Trigonal VSn2S4Se2 from first principles

The starting structure is that of SnS2 (P-3m1), with 1/3 of the S replaced by Se and 1/3 of the Sn replaced by V in one ordered arrangement.

Structure relaxed by PBE+D3(BJ) in a DFT program.

Computing times, on virtual CPUs of a shared Intel Xeon (Granite Rapids) server
Method | k-points | One run
PBE+D3(BJ) | 11×11×2 | 2.9 min on 2 CPUs
One run is the wall time to compute the 9-atom cell from scratch, at fixed geometry with those k-points, plus any analysis of its bands, orbitals and charges, which differs between methods.

A machine-learned potential finds that this structure, once disturbed, distorts and gains at least 8 meV per atom. The density of states is a broadened average over interpolated bands, and can be 20% or more from the value at the Fermi level itself. The formation energy's elemental references include the S8 molecule. Bulk VSn2S4Se2 was computed with parallel spins. At its relaxed geometry under PBE+D3(BJ), the lower of two antiparallel starts ends within 15 meV per magnetic atom, so the true order is left open. The k-mesh alone can make changes of about 3% in the density of states, so its trend here is hardly resolved.

The crystal is trigonal (P3m1). Its primitive cell in POSCAR format:
VSn2S4Se2
1.0
1.7987 0 3.1155
1.7987 0 -3.1155
0 17.3728 0
S V Se Sn
4 1 2 2
Direct
0.6667 0.3333 0.2534
0.3333 0.6667 0.4268
0.3333 0.6667 0.7444
0.6667 0.3333 0.9008
0 0 0.6752
0.3333 0.6667 0.0837
0.6667 0.3333 0.5878
0 0 0.9876
0 0 0.3402

Property | PBE+D3(BJ)
Formation energy (eV/atom) | −0.541
Spin moment per atom (μB) | 0.11
Volume per atom (Å³) | 21.63
Density of states at E_F (states/eV per atom) | 0.30

It has no band gap in PBE+D3(BJ), and the states at the Fermi level are mainly V d.